Relaxed structures: TiMoSe2Te2

The amount of I in TiMoSe2Te2 was varied, by putting it in place of one Te atom (next to 3 Mo) in cells of 24 and 12 atoms. In each cell the atoms and the lattice relaxed.

I substituting for Te (next to 3 Mo) in TiMoSe2Te2 (P3m1), 12.5% I, relaxed in r2SCAN+rVV10 (VASP):
{"group": "P3m1", "cell": {"a": 7.048, "c": 13.379}, "sites": [["I", "1a", 0, 0, 0.8848], ["Mo", "1b", "1/3", "2/3", 0.7455], ["Mo", "3d", 0.336, 0.168, 0.747], ["Se", "1a", 0, 0, 0.6301], ["Se", "1b", "1/3", "2/3", 0.1243], ["Se", "3d", 0.3335, 0.1667, 0.1243], ["Se", "3d", 0.5013, 0.0026, 0.6285], ["Te", "1b", "1/3", "2/3", 0.3791], ["Te", "3d", 0.0014, 0.5007, 0.8827], ["Te", "3d", 0.3334, 0.1667, 0.3789], ["Ti", "1a", 0, 0, 0.2378], ["Ti", "3d", 0.0006, 0.5003, 0.2379]]}

I substituting for Te (next to 3 Mo) in TiMoSe2Te2 (P3m1), 12.5% I, relaxed in rev-vdW-DF2 (VASP):
{"group": "P3m1", "cell": {"a": 7.002, "c": 13.265}, "sites": [["I", "1a", 0, 0, 0.8877], ["Mo", "1b", "1/3", "2/3", 0.7455], ["Mo", "3d", 0.335, 0.1675, 0.7472], ["Se", "1a", 0, 0, 0.6268], ["Se", "1b", "1/3", "2/3", 0.122], ["Se", "3d", 0.3337, 0.1669, 0.1216], ["Se", "3d", 0.5013, 0.0026, 0.6257], ["Te", "1b", "1/3", "2/3", 0.3817], ["Te", "3d", 0.0014, 0.5007, 0.8862], ["Te", "3d", 0.333, 0.1665, 0.3813], ["Ti", "1a", 0, 0, 0.2371], ["Ti", "3d", 0.0002, 0.5001, 0.2377]]}

I substituting for Te (next to 3 Mo) in TiMoSe2Te2 (P3m1), 25% I, relaxed in r2SCAN+rVV10 (VASP):
12
Lattice="-3.5239 0 0 1.7619 3.0518 0 0 0 -26.9573" pbc="T T T"
Te -1.762 1.017 -25.317
Mo 0 2.035 -23.496
Se -1.762 1.017 -21.927
Te 0 2.035 -18.598
Ti -1.762 1.017 -16.711
Se 0 2.035 -15.189
I -1.762 1.017 -11.985
Mo 0 2.035 -10.021
Se -1.762 1.017 -8.467
Te 0 2.035 -5.11
Ti -1.762 1.017 -3.215
Se 0 2.035 -1.707

I substituting for Te (next to 3 Mo) in TiMoSe2Te2 (P3m1), 25% I, relaxed in rev-vdW-DF2 (VASP):
12
Lattice="-3.4944 0 0 1.7472 3.0263 0 0 0 -26.8257" pbc="T T T"
Te -1.747 1.009 -25.23
Mo 0 2.018 -23.382
Se -1.747 1.009 -21.792
Te 0 2.018 -18.554
Ti -1.747 1.009 -16.63
Se 0 2.018 -15.091
I -1.747 1.009 -11.97
Mo 0 2.018 -9.973
Se -1.747 1.009 -8.386
Te 0 2.018 -5.11
Ti -1.747 1.009 -3.182
Se 0 2.018 -1.655
